Monoclinic In5BP4Sb2 from first principles

This crystal was modelled from Ga3P2Sb (Cm; itself made from GaP by substitution) by replacing 83.3% of the Ga by In in an ordered pattern, then replacing Ga by B.

How was it computed?
We optimised the atoms and lattice with plane-wave r2SCAN in VASP, keeping the symmetry. For comparison we relaxed it with PBEsol (VASP) and the machine-learned potential MACE-MPA-0.

Computing times, on virtual CPUs of a shared Intel Xeon server
Method | k-points | One run
r2SCAN (VASP) | 8×8×3 | 3.4 min on 8 CPUs
PBEsol (VASP) | 8×8×3 | 2.3 min on 6 CPUs
MGGAC (VASP) | 8×8×3 | 4.3 min on 6 CPUs
HSE06 (VASP) | 8×8×4 | 2.1 h on 16 CPUs
MACE-MPA-0 | n/a | under 1 s on 1 CPU
One run is the wall time to compute the 12-atom cell from scratch, at fixed geometry with those k-points, plus any analysis of its bands, orbitals and charges, which differs between methods. HSE06 (VASP) takes its exact exchange from every second k-point along each axis.

A machine-learned potential finds that this structure, once disturbed, distorts and gains at least 29 meV per atom. The formation energy's elemental references include orthorhombic P. The density of states is a broadened average over interpolated bands, and can be 20% or more from the value at the Fermi level itself.

Where are the atoms?
The crystal is monoclinic (Cm). Its primitive cell in extended XYZ format, in Å:
12
Lattice="1.067 -3.9892 0 7.0331 4.0184 0.0166 -2.6327 -0.7042 9.5616" pbc="T T T"
P 2.936 0.785 3.968
P 5.094 -0.775 7.099
P 1.191 -1.819 6.883
P 1.842 0.493 9.412
In 4.901 1.311 2.409
In 1.275 0.341 2.16
In -0.698 -0.187 6.179
In 3.278 -1.26 5.422
In 4.192 1.121 8.521
B 1.495 -1.737 8.826
Sb 6.981 -0.27 3.368
Sb 2.162 -1.559 0.384

What is known of its stability?
At 0 K, MACE-MPA-0 finds it unstable, with imaginary vibration at the zone centre (down to 115i cm⁻¹).

What does the calculation predict?
Formation energy (eV/atom): r2SCAN gives −0.100, PBEsol gives 0.026, MACE-MPA-0 gives −0.010
Volume per atom (Å³): r2SCAN gives 25.79, PBEsol gives 25.24, MACE-MPA-0 gives 26.58
Density of states within 0.4 eV of E_F (states/eV per atom): r2SCAN gives 0.08, PBEsol gives 0.10

It has no band gap in r2SCAN. It has none in HSE06 either.